Trigonal HfZrWC2 from first principles

This crystal was built from HfTiWC2 (R3m; itself made from Ta2VC2 by substitution) by replacing Ti by Zr.

Method
Structure relaxed by r2SCAN in a DFT program. Relaxed separately: PBEsol, the machine-learned potential SevenNet-0 and the hybrid HSEsol.

Computing times, on virtual CPUs of a shared AMD EPYC server
Method | k-points | One run
r2SCAN | 13×13×13 | 65 s on 1 CPU
PBEsol | 13×13×13 | 64 s on 1 CPU
HSEsol | 11×11×11 | 50 s on 8 CPUs
HSE06 | 11×11×11 | 52 s on 8 CPUs
SevenNet-0 | n/a | under 1 s on 1 CPU
One run is the wall time to compute the 5-atom cell from scratch, at fixed geometry with those k-points, plus any analysis of its bands, orbitals and charges, which differs between methods.

The formation energy's elemental references include diamond-cubic C. HSEsol tends to make a metal's bands too wide and its moments too large, so a GGA is often nearer to measurement. HSEsol is HSE06's screened hybrid on PBEsol in place of PBE. The density of states is a broadened average over interpolated bands, and can be 20% or more from the value at the Fermi level itself.

Structure
The crystal is trigonal (R3m). Its primitive cell in POSCAR format:
HfZrWC2
1.0
-3.2127 0 0
1.6064 -2.7823 0
1.6064 0.9274 7.6673
C Zr Hf W
2 1 1 1
Direct
0.2058 0.6029 0.8088
0.7884 0.3942 0.1826
0.9972 0.9986 0.9959
0.5632 0.7816 0.3448
0.4453 0.2227 0.668

Properties
Property | r2SCAN | PBEsol | SevenNet-0 | HSEsol
Formation energy (eV/atom) | −0.706 | −0.638 | −0.584 | n/a
Volume per atom (Å³) | 13.71 | 13.44 | 13.95 | 13.37
Bulk modulus (GPa) | n/a | 231 | 239 | n/a
Density of states at E_F (states/eV per atom) | 0.28 | 0.33 | n/a | 0.22
Shear modulus (GPa) | n/a | 127 | 82 | n/a
Debye temperature from elasticity (K) | n/a | 457 | 374 | n/a
Highest phonon at Γ (cm⁻¹) | n/a | 624 | 554 | n/a

It has no band gap in r2SCAN. It has none in HSEsol or HSE06 either.

Stability
At 0 K, PBEsol finds no imaginary vibration in a supercell of 625 atoms.